Relaxed structures: Hf2P3I3

The amount of Se in Hf2P3I3 was varied, by putting it in place of one I atom (next to 4 Hf) in cells of 32 and 16 atoms. In each cell the atoms and the lattice relaxed.

Hf2P3I3 (Pm), relaxed in r2SCAN+rVV10 (VASP):
{"group": "Pm", "cell": {"a": 6.079, "b": 3.826, "c": 9.267, "beta": 95.26}, "sites": [["Hf", "1a", 0.8513, 0, 0.7129], ["Hf", "1b", 0.1912, 0.5, 0.2951], ["I", "1a", 0.2426, 0, 0.5479], ["I", "1b", 0.5605, 0.5, 0.856], ["I", "1b", 0.7311, 0.5, 0.4426], ["P", "1a", 0.0067, 0, 0.1469], ["P", "1a", 0.3606, 0, 0.1629], ["P", "1b", 0.0561, 0.5, 0.8358]]}

Hf2P3I3 (Pm), relaxed in rev-vdW-DF2 (CP2K):
{"group": "Pm", "cell": {"a": 6.153, "b": 3.832, "c": 9.23, "beta": 95.46}, "sites": [["Hf", "1a", 0.8518, 0, 0.7142], ["Hf", "1b", 0.1879, 0.5, 0.2934], ["I", "1a", 0.2441, 0, 0.549], ["I", "1b", 0.5622, 0.5, 0.8599], ["I", "1b", 0.7316, 0.5, 0.4417], ["P", "1a", 0.0036, 0, 0.142], ["P", "1a", 0.3604, 0, 0.1617], ["P", "1b", 0.0584, 0.5, 0.8379]]}

Se substituting for I (next to 4 Hf) in Hf2P3I3 (Pm), 8.33% Se, relaxed in PBE+D3(BJ) (GPAW):
32
Lattice="-5.628 7.5996 -0.7341 -5.628 -7.5996 -0.7341 -5.6227 0 8.476" pbc="T T T"
I -8.107 -1.876 0.122
I -8.152 1.9 0.095
P -5.399 -5.7 0.815
P -5.386 1.9 0.756
I -2.51 1.9 0.837
P -5.409 -1.863 0.869
I -2.479 -1.924 0.856
P -5.409 5.663 0.869
Hf -12.317 -0.004 1.163
Hf -6.689 -3.796 1.897
Hf -6.715 0.103 1.964
Hf -6.715 3.697 1.964
I -9.765 -3.804 2.811
I -9.749 0 2.814
I -9.749 3.8 2.814
I -4.137 0.004 3.546
I -12.718 -1.885 3.588
I -12.712 1.9 3.59
Se -7.056 1.9 4.105
I -7.09 -1.915 4.322
Hf -10.222 -5.7 5.113
Hf -9.885 1.9 5.143
Hf -10.063 -1.902 5.19
Hf -10.063 5.701 5.19
P -14.837 0.051 5.837
P -11.378 -3.778 6.331
P -11.183 0.06 6.386
P -11.183 3.74 6.386
P -9.209 -3.851 6.571
P -9.011 -0.02 6.56
P -9.011 3.82 6.56
P -5.75 -0.022 7.065

Se substituting for I (next to 4 Hf) in Hf2P3I3 (Pm), 8.33% Se, relaxed in rev-vdW-DF2 (CP2K):
32
Lattice="-5.7959 7.6552 -0.734 -5.7959 -7.6552 -0.734 -5.8151 0 8.6637" pbc="T T T"
I -8.359 -1.892 0.208
I -8.404 1.914 0.17
P -5.573 1.914 0.836
P -5.582 -5.741 0.884
P -5.591 -1.872 0.947
I -2.563 -1.936 0.942
I -2.584 1.914 0.923
P -5.591 5.699 0.947
Hf -12.656 -0.013 1.223
Hf -6.86 -3.814 1.957
Hf -6.904 0.113 2.034
Hf -6.904 3.714 2.034
I -10.093 -3.832 2.917
I -10.063 0.001 2.917
I -10.063 3.827 2.917
I -13.12 -1.897 3.67
I -4.297 0.005 3.651
I -13.107 1.914 3.657
Se -7.285 1.914 4.176
I -7.324 -1.93 4.404
Hf -10.557 -5.741 5.234
Hf -10.38 -1.916 5.308
Hf -10.195 1.914 5.27
Hf -10.38 5.744 5.308
P -15.317 0.054 5.941
P -11.697 -3.798 6.452
P -11.499 0.058 6.496
P -11.499 3.77 6.496
P -9.521 -3.882 6.675
P -9.321 -0.026 6.676
P -9.321 3.853 6.676
P -5.901 -0.029 7.186

Se substituting for I (next to 4 Hf) in Hf2P3I3 (Pm), 16.7% Se, relaxed in PBE+D3(BJ) (GPAW) (doubtful):
16
Lattice="-5.5393 3.8042 -0.7313 5.5393 3.8042 0.7313 0.0039 3.8042 -9.2209" pbc="T T T"
I -2.398 5.706 -8.376
I 3.048 5.706 -7.655
P 0.236 9.511 -7.7
P 0.173 5.706 -7.545
Hf -1.092 3.7 -6.48
Hf -1.092 7.713 -6.48
I 1.481 3.79 -4.942
I 1.481 7.622 -4.942
I -1.435 5.706 -4.144
Se 4.129 5.706 -3.598
Hf 1.096 1.902 -2.605
Hf 1.289 5.706 -2.608
P -3.409 3.832 -1.927
P -0.034 3.851 -1.419
P -0.034 7.561 -1.419
P 2.13 3.776 -1.196

Se substituting for I (next to 4 Hf) in Hf2P3I3 (Pm), 16.7% Se, relaxed in r2SCAN+rVV10 (VASP):
16
Lattice="-5.6151 3.8235 -0.7579 5.6151 3.8235 0.7579 -0.0123 3.8235 -9.4331" pbc="T T T"
I -2.394 5.735 -8.498
I 3.11 5.735 -7.75
P 0.217 9.559 -7.808
P 0.143 5.735 -7.652
Hf -1.1 3.707 -6.598
Hf -1.1 7.763 -6.598
I 1.496 3.81 -5.035
I 1.496 7.66 -5.035
I -1.463 5.735 -4.266
Se 4.179 5.735 -3.716
Hf -4.5 5.735 -3.447
Hf 1.289 5.735 -2.685
P -3.517 3.85 -2.029
P -0.027 3.863 -1.538
P -0.027 7.608 -1.538
P 2.098 3.797 -1.271

Se substituting for I (next to 4 Hf) in Hf2P3I3 (Pm), 16.7% Se, relaxed in rev-vdW-DF2 (CP2K):
16
Lattice="-5.6817 3.8314 -0.7509 5.6817 3.8314 0.7509 -0.001 3.8314 -9.4298" pbc="T T T"
I -2.441 5.747 -8.521
I 3.122 5.747 -7.781
P 0.222 9.578 -7.819
P 0.146 5.747 -7.651
Hf -1.116 3.708 -6.604
Hf -1.116 7.786 -6.604
I 1.515 3.818 -5.04
I 1.515 7.676 -5.04
I -1.476 5.747 -4.258
Se 4.234 5.747 -3.707
Hf -4.545 5.747 -3.43
Hf 1.317 5.747 -2.677
P -3.523 3.858 -2.019
P -0.01 3.872 -1.51
P -0.01 7.622 -1.51
P 2.159 3.805 -1.268
